Crystal record: Ti4Ta2CN (P-3m1)

Ti4Ta2CN was built from Ti4V2CN (P-3m1; itself made from Ti4Al2CN by substitution) by replacing V by Ta.

Structure relaxed by r2SCAN in the program VASP. Also run on that structure: PBEsol+SOC (GPAW). Relaxed separately: LDA (VASP) and the machine-learned potential PET-OMat-S.

Computing times, on virtual CPUs of a shared server
Method | k-points | One run
r2SCAN (VASP) | 14×14×3 | not given
r2SCAN (GPAW) | 14×14×3 | 8.1 min on 8 CPUs
LDA (VASP) | 14×14×3 | not given
PBEsol+SOC (GPAW) | 14×14×3 | 3.8 min on 8 CPUs
r2SCAN+rVV10 (VASP) | 14×14×3 | not given
PET-OMat-S | n/a | under 1 s on 1 CPU
One run is the wall time to compute the 8-atom cell from scratch, at fixed geometry with those k-points, plus any analysis of its bands, orbitals and charges, which differs between methods.

A machine-learned potential finds that this structure, once disturbed, distorts and gains at least 11 meV per atom. The density of states is a broadened average over interpolated bands, and can be 20% or more from the value at the Fermi level itself. The formation energy's elemental references include diamond-cubic C.

data_Ti4Ta2CN
_symmetry_space_group_name_H-M 'P-3m1'
_symmetry_Int_Tables_number 164
_cell_length_a 2.982
_cell_length_b 2.982
_cell_length_c 14.636
_cell_angle_alpha 90
_cell_angle_beta 90
_cell_angle_gamma 120
loop_
_atom_site_label
_atom_site_fract_x
_atom_site_fract_y
_atom_site_fract_z
C1 0 0 0
N1 0 0 0.5
Ti1 0.6667 0.3333 0.4189
Ti2 0.6667 0.3333 0.0826
Ta1 0.3333 0.6667 0.2525

At 0 K, PET-OMat-S finds it unstable against strain.

Method | Formation energy (eV/atom) | Volume per atom (Å³) | Density of states at E_F (states/eV per atom)
r2SCAN | n/a | 14.09 | 0.94
LDA | −0.788 | 13.40 | 0.95
PBEsol+SOC | n/a | n/a | 1.03
PET-OMat-S | −0.683 | 14.19 | n/a

It has no band gap in r2SCAN, and the states at the Fermi level are mainly Ti d and Ta d.